Relaxed structures: BaCuP

A uniaxial stress strained BaCuP along [0001]. Positive strain is tensile. Indices refer to the conventional cell of the ordered crystal (P63/mmc). The atoms and the rest of the lattice relaxed, so that the only stress is the imposed one.

BaCuP (P63/mmc), relaxed in LDA (VASP):
{"group": "P6_3/mmc", "cell": {"a": 4.09, "c": 9.152}, "sites": [["Ba", "2a", 0, 0, 0], ["Cu", "2d", "1/3", "2/3", 0.75], ["P", "2c", "1/3", "2/3", 0.25]]}

BaCuP (P63/mmc), -0.5% uniaxial strain along [0001], relaxed in LDA (VASP):
{"group": "P6_3/mmc", "cell": {"a": 4.096, "c": 9.106}, "sites": [["Ba", "2a", 0, 0, 0], ["Cu", "2d", "1/3", "2/3", 0.75], ["P", "2c", "1/3", "2/3", 0.25]]}

BaCuP (P63/mmc), +0.5% uniaxial strain along [0001], relaxed in LDA (VASP):
{"group": "P6_3/mmc", "cell": {"a": 4.084, "c": 9.198}, "sites": [["Ba", "2a", 0, 0, 0], ["Cu", "2d", "1/3", "2/3", 0.75], ["P", "2c", "1/3", "2/3", 0.25]]}

BaCuP (P63/mmc), +1% uniaxial strain along [0001], relaxed in LDA (VASP):
{"group": "P6_3/mmc", "cell": {"a": 4.078, "c": 9.243}, "sites": [["Ba", "2a", 0, 0, 0], ["Cu", "2d", "1/3", "2/3", 0.75], ["P", "2c", "1/3", "2/3", 0.25]]}

BaCuP (P63/mmc), +1% uniaxial strain along [0001], other dimensions held, relaxed in LDA (VASP):
{"group": "P6_3/mmc", "cell": {"a": 4.09, "c": 9.243}, "sites": [["Ba", "2a", 0, 0, 0], ["Cu", "2d", "1/3", "2/3", 0.75], ["P", "2c", "1/3", "2/3", 0.25]]}
